Relaxed structures: Hg3SSeTe

Films of Hg3SSeTe with (11-20) faces were cut to different thicknesses. Each has the bulk's composition, and bare surfaces. Indices refer to the conventional cell of the ordered crystal (P3m1). The in-plane lattice was held at the bulk's, and all atoms relaxed.

The (11-20) surface of Hg3SSeTe (P3m1), 4.5 Å film, relaxed in PBE (VASP):
12
Lattice="10.954 0 0 0 7.7286 0 0 0 15.2311" pbc="T T F"
Te 8.308 3.677 6.064
Se 1.095 6.324 6.347
S 4.679 1.048 6.511
Hg 10.87 4.064 7.17
Hg 7.09 1.445 7.268
Hg 3.558 6.628 7.285
Hg 3.558 2.763 7.946
Hg 7.09 5.31 7.963
Hg 10.87 0.2 8.061
S 4.679 4.913 8.721
Se 1.095 2.459 8.884
Te 8.308 7.541 9.167

The (11-20) surface of Hg3SSeTe (P3m1), 6.7 Å film, relaxed in PBE (VASP):
18
Lattice="10.954 0 0 0 7.7286 0 0 0 17.4621" pbc="T T F"
Te 8.169 3.928 6.15
Se 1.066 6.395 6.375
S 4.52 1.193 6.525
Hg 6.988 1.522 6.88
Hg 10.848 4.079 6.943
Hg 3.602 6.634 7.063
Se 1.049 2.439 8.731
Hg 3.795 2.416 8.731
Hg 7.346 4.89 8.731
S 4.657 4.96 8.731
Hg 0.28 7.482 8.731
Te 8.334 7.598 8.731
Hg 3.602 6.634 10.399
Hg 10.848 4.079 10.519
Hg 6.988 1.522 10.582
S 4.52 1.193 10.937
Se 1.066 6.395 11.087
Te 8.169 3.928 11.312

The (11-20) surface of Hg3SSeTe (P3m1), 8.9 Å film, relaxed in PBE (VASP):
24
Lattice="10.954 0 0 0 7.7286 0 0 0 19.6932" pbc="T T F"
Te 8.282 3.755 5.954
Se 1.102 6.353 6.335
S 4.591 1.086 6.484
Hg 7.048 1.492 7.056
Hg 10.845 4.079 7.079
Hg 3.562 6.624 7.292
Hg 3.648 2.713 8.131
Hg 7.134 5.122 8.111
Hg 0.055 0.085 8.266
S 4.653 4.958 8.816
Se 1.064 2.517 8.866
Te 8.263 7.589 8.958
Te 8.263 3.724 10.736
Se 1.064 6.382 10.827
S 4.653 1.093 10.877
Hg 0.055 3.949 11.427
Hg 7.134 1.257 11.582
Hg 3.648 6.577 11.562
Hg 3.562 2.76 12.401
Hg 10.845 0.215 12.614
Hg 7.048 5.356 12.638
S 4.591 4.95 13.209
Se 1.102 2.489 13.358
Te 8.282 7.619 13.739
